Crystal record: Ti5Ta (Cmmm)

This crystal was derived from Ti5W (Cmmm) by replacing W by Ta.

The geometry is from PBEsol (our DFT code, 420 eV cutoff) under symmetry constraints. Values from the machine-learned potential PET-OMat-S follow a separate relaxation.

Computing times, on virtual CPUs of a shared AMD EPYC server
Method | k-points | One run
PBEsol (our DFT code) | 9×9×12 | 56 s on 1 CPU
OFR2 (VASP) | 9×9×12 | not given
r2SCAN (VASP) | 9×9×12 | not given
PET-OMat-S | n/a | under 1 s on 1 CPU
One run is the wall time to compute the 6-atom cell from scratch, at fixed geometry with those k-points, plus any analysis of its bands, orbitals and charges, which differs between methods.

A machine-learned potential finds that this structure, once disturbed, distorts and gains at least 37 meV per atom. The density of states is a broadened average over interpolated bands, and can be 20% or more from the value at the Fermi level itself.

The crystal is orthorhombic (Cmmm). Its primitive cell in extended XYZ format, in Å:
6
Lattice="2.2582 -6.7433 0 2.2582 6.7433 0 0 0 3.2823" pbc="T T T"
Ti 0 0 0
Ti 2.258 -2.233 0
Ti 2.258 2.233 0
Ti 2.258 -4.505 1.641
Ti 2.258 4.505 1.641
Ta 2.258 0 1.641

Formation energy (eV/atom): PBEsol gives 0.096, PET-OMat-S gives 0.100
Volume per atom (Å³): PBEsol gives 16.66, PET-OMat-S gives 17.37
Density of states at E_F (states/eV per atom): PBEsol gives 2.07
Highest phonon at Γ (cm⁻¹): PBEsol gives 229, PET-OMat-S gives 213

It has no band gap in PBEsol, and the states at the Fermi level are mainly Ti d. The force field EAM disagrees on the highest TO phonon at Γ, giving 288 cm⁻¹. The hybrid HSE06 in our DFT code has no result, as it relaxes the crystal to another structure.

At 0 K, PBEsol finds it unstable, with imaginary vibration at the zone centre (down to 120i cm⁻¹). In PBEsol it is unstable against its elements.